Relaxed structures: Y2IrIn

Films of Y2IrIn with (110) faces were cut to different thicknesses. Each has the bulk's composition, and bare surfaces. Indices refer to the conventional cell of the ordered crystal (P4/mmm). The in-plane lattice was held at the bulk's, and all atoms relaxed.

The (110) surface of Y2IrIn (P4/mmm), 4.9 Å film, relaxed in r2SCAN:
8
Lattice="7.7576 0 0 0 4.904 0 0 0 15.4297" pbc="T T F"
Y 1.64 2.452 6.431
Y 6.118 2.452 6.431
In 3.879 0 6.609
Ir 0 0 6.791
Ir 0 2.452 8.639
In 3.879 2.452 8.821
Y 1.64 0 8.999
Y 6.118 0 8.999

The (110) surface of Y2IrIn (P4/mmm), 4.9 Å film, relaxed in PBEsol:
8
Lattice="7.6571 0 0 0 4.8593 0 0 0 15.4297" pbc="T T F"
Y 1.623 2.43 6.437
Y 6.034 2.43 6.437
In 3.829 0 6.621
Ir 0 0 6.798
Ir 0 2.43 8.632
In 3.829 2.43 8.809
Y 1.623 0 8.993
Y 6.034 0 8.993

The (110) surface of Y2IrIn (P4/mmm), 7.3 Å film, relaxed in r2SCAN:
12
Lattice="7.7576 0 0 0 4.904 0 0 0 17.8593" pbc="T T F"
Y 1.648 2.452 6.417
Y 6.109 2.452 6.417
In 3.879 0 6.46
Ir 0 0 6.715
Y 1.662 0 8.93
Y 6.095 0 8.93
Ir 0 2.452 8.93
In 3.879 2.452 8.93
Ir 0 0 11.144
In 3.879 0 11.399
Y 1.648 2.452 11.442
Y 6.109 2.452 11.442

The (110) surface of Y2IrIn (P4/mmm), 7.3 Å film, relaxed in PBEsol:
12
Lattice="7.6571 0 0 0 4.8593 0 0 0 17.8593" pbc="T T F"
Y 1.626 2.43 6.443
Y 6.031 2.43 6.443
In 3.829 0 6.5
Ir 0 0 6.734
Y 1.653 0 8.93
Y 6.004 0 8.93
Ir 0 2.43 8.93
In 3.829 2.43 8.93
Ir 0 0 11.125
In 3.829 0 11.359
Y 1.626 2.43 11.416
Y 6.031 2.43 11.416

The (110) surface of Y2IrIn (P4/mmm), 9.7 Å film, relaxed in r2SCAN:
16
Lattice="7.7576 0 0 0 4.904 0 0 0 20.289" pbc="T T F"
Y 1.622 2.452 6.374
Y 6.136 2.452 6.374
In 3.879 0 6.502
Ir 0 0 6.749
In 3.879 2.452 8.721
Ir 0 2.452 8.814
Y 1.666 0 8.94
Y 6.092 0 8.94
Y 1.666 2.452 11.349
Y 6.092 2.452 11.349
Ir 0 0 11.475
In 3.879 0 11.568
Ir 0 2.452 13.54
In 3.879 2.452 13.787
Y 1.622 0 13.915
Y 6.136 0 13.915

The (110) surface of Y2IrIn (P4/mmm), 9.7 Å film, relaxed in PBEsol:
16
Lattice="7.6571 0 0 0 4.8593 0 0 0 20.289" pbc="T T F"
Y 1.61 2.43 6.413
Y 6.047 2.43 6.413
In 3.829 0 6.556
Ir 0 0 6.777
Ir 0 2.43 8.81
In 3.829 2.43 8.772
Y 1.654 0 8.959
Y 6.004 0 8.959
Y 1.654 2.43 11.33
Y 6.004 2.43 11.33
Ir 0 0 11.479
In 3.829 0 11.517
Ir 0 2.43 13.512
In 3.829 2.43 13.734
Y 1.61 0 13.876
Y 6.047 0 13.876

The (110) surface of Y2IrIn (P4/mmm), 12.1 Å film, relaxed in r2SCAN:
20
Lattice="7.7576 0 0 0 4.904 0 0 0 22.7187" pbc="T T F"
Y 1.618 2.452 6.387
Y 6.139 2.452 6.387
In 3.879 0 6.509
Ir 0 0 6.714
In 3.879 2.452 8.817
Y 1.659 0 8.915
Y 6.099 0 8.915
Ir 0 2.452 8.864
Ir 0 0 11.359
In 3.879 0 11.359
Y 1.666 2.452 11.359
Y 6.092 2.452 11.359
Y 1.659 0 13.804
Y 6.099 0 13.804
Ir 0 2.452 13.854
In 3.879 2.452 13.901
Ir 0 0 16.005
In 3.879 0 16.21
Y 1.618 2.452 16.332
Y 6.139 2.452 16.332

The (110) surface of Y2IrIn (P4/mmm), 12.1 Å film, relaxed in PBEsol:
20
Lattice="7.6571 0 0 0 4.8593 0 0 0 22.7187" pbc="T T F"
Y 1.605 2.43 6.436
Y 6.052 2.43 6.436
In 3.829 0 6.563
Ir 0 0 6.752
Y 1.646 0 8.939
Y 6.011 0 8.939
Ir 0 2.43 8.874
In 3.829 2.43 8.857
Ir 0 0 11.359
In 3.829 0 11.359
Y 1.646 2.43 11.359
Y 6.011 2.43 11.359
Y 1.646 0 13.78
Y 6.011 0 13.78
Ir 0 2.43 13.844
In 3.829 2.43 13.862
Ir 0 0 15.966
In 3.829 0 16.156
Y 1.605 2.43 16.283
Y 6.052 2.43 16.283
